Crystal record: MgHfSi (P63/mmc)

This crystal was modelled from BeHfSi (P63/mmc) by replacing Be by Mg.

Structure relaxed by PBEsol in the program VASP. Relaxed separately: the machine-learned potential PET-MAD-S 1.6 and PBE (our DFT code).

Computing times, on virtual CPUs of a shared Intel Xeon (Granite Rapids) server
Method | k-points | One run
PBEsol (VASP) | 11×11×5 | not given
PBE (our DFT code) | 11×11×5 | 8.5 s on 1 CPU
PET-MAD-S 1.6 | n/a | under 1 s on 1 CPU
One run is the wall time to compute the 6-atom cell from scratch, at fixed geometry with those k-points, plus any analysis of its bands, orbitals and charges, which differs between methods.

The cell's proportions changed by 40% as it relaxed. A machine-learned potential finds that this structure, once disturbed, distorts and gains at least 190 meV per atom. The density of states is a broadened average over interpolated bands, and can be 20% or more from the value at the Fermi level itself.

{"space_group": "P63/mmc (No. 194)", "abc_angstrom": [4.44, 4.44, 6.093], "angles": [90, 90, 120], "sites": [["Mg", "2c", 0.3333, 0.6667, 0.25], ["Si", "2d", 0.6667, 0.3333, 0.25], ["Hf", "2a", 0, 0, 0]]}

Property | Method and value
Formation energy (eV/atom) | PBEsol gives −0.203, PET-MAD-S 1.6 gives −0.240, PBE gives −0.159
Volume per atom (Å³) | PBEsol gives 17.33, PET-MAD-S 1.6 gives 17.53, PBE gives 17.85
Bulk modulus (GPa) | PBEsol gives 108, PET-MAD-S 1.6 gives 104
Density of states at E_F (states/eV per atom) | PBEsol gives 0.67, PBE gives 0.67
Shear modulus (GPa) | PBEsol gives 56, PET-MAD-S 1.6 gives 63
Debye temperature from elasticity (K) | PBEsol gives 354, PET-MAD-S 1.6 gives 375
Highest phonon at Γ (cm⁻¹) | PBEsol gives 401, PET-MAD-S 1.6 gives 390, PBE gives 388

It has no band gap in PBEsol, and the states at the Fermi level are mainly Hf d.

At 0 K, PBEsol finds no imaginary vibration at the zone centre, though PET-MAD-S 1.6 finds it unstable, with imaginary vibration in a supercell of 48 atoms (down to 63i cm⁻¹).